Relaxed structures: CuGaSe2

Films of CuGaSe2 with (110) faces were cut to different thicknesses. Each has the bulk's composition, and bare surfaces. The in-plane lattice was held at the bulk's, and all atoms relaxed.

The (110) surface of CuGaSe2 (I-42d), 12.0 Å film, relaxed in PBE (GPAW):
24
Lattice="6.9308 -0.0004 0 -2.2629 6.551 0 0 0 23.084" pbc="T T F"
Se 2.342 5.677 6.152
Se -0.006 2.465 6.514
Ga 6.508 0.129 7.11
Cu 2.082 3.542 7.089
Cu 1.494 6.427 8.276
Ga -1.093 3.291 8.545
Se -0.953 5.758 8.545
Se 3.54 2.35 8.557
Se 2.414 5.681 10.456
Cu -2.224 6.545 10.478
Se 0.027 2.429 10.593
Ga 2.384 3.201 10.581
Se -1.104 5.704 12.491
Ga 1.252 6.476 12.503
Se 3.546 2.406 12.628
Cu -1.092 3.269 12.606
Ga 0.038 0.015 14.539
Se 0.179 2.483 14.539
Se 2.409 5.625 14.527
Cu 2.625 3.151 14.808
Cu 3.213 0.266 15.995
Ga 5.376 3.405 15.974
Se -1.137 5.74 16.57
Se 3.474 2.401 16.932
